Relaxed structures: AlP

Superlattices of AlP and GaP were built with (001) interfaces. Each has n planes of Al and then n of Ga, and n was varied. Each stands free: its atoms and lattice relaxed, so the two kinds of layer share one in-plane lattice. The two pure crystals are given unstrained, in the same structure.

AlGaP2 (P-4m2), 1 + 1 superlattice, relaxed in PBEsol (VASP):
{"group": "P-4m2", "cell": {"a": 3.859, "c": 5.45}, "sites": [["Al", "1c", 0.5, 0.5, 0.5], ["Ga", "1a", 0, 0, 0], ["P", "2g", 0, 0.5, 0.7504]]}

AlGaP2 (P-4m2), 2 + 2 superlattice, relaxed in PBEsol (VASP):
{"group": "P-4m2", "cell": {"a": 3.86, "c": 10.893}, "sites": [["Al", "2g", 0, 0.5, 0.6257], ["Ga", "2g", 0, 0.5, 0.1243], ["P", "1a", 0, 0, 0], ["P", "1d", 0, 0, 0.5], ["P", "2f", 0.5, 0.5, 0.249]]}

AlGaP2 (P-4m2), 3 + 3 superlattice, relaxed in PBEsol (VASP):
{"group": "P-4m2", "cell": {"a": 3.859, "c": 16.34}, "sites": [["Al", "1d", 0, 0, 0.5], ["Al", "2f", 0.5, 0.5, 0.3324], ["Ga", "1b", 0.5, 0.5, 0], ["Ga", "2e", 0, 0, 0.1657], ["P", "2g", 0, 0.5, 0.0828], ["P", "2g", 0, 0.5, 0.4162], ["P", "2g", 0, 0.5, 0.7512]]}

AlGaP2 (P-4m2), 4 + 4 superlattice, relaxed in PBEsol (VASP):
{"group": "P-4m2", "cell": {"a": 3.859, "c": 21.788}, "sites": [["Al", "2g", 0, 0.5, 0.4371], ["Al", "2g", 0, 0.5, 0.6886], ["Ga", "2g", 0, 0.5, 0.1864], ["Ga", "2g", 0, 0.5, 0.9379], ["P", "1b", 0.5, 0.5, 0], ["P", "1c", 0.5, 0.5, 0.5], ["P", "2e", 0, 0, 0.1242], ["P", "2e", 0, 0, 0.3742], ["P", "2f", 0.5, 0.5, 0.2487]]}
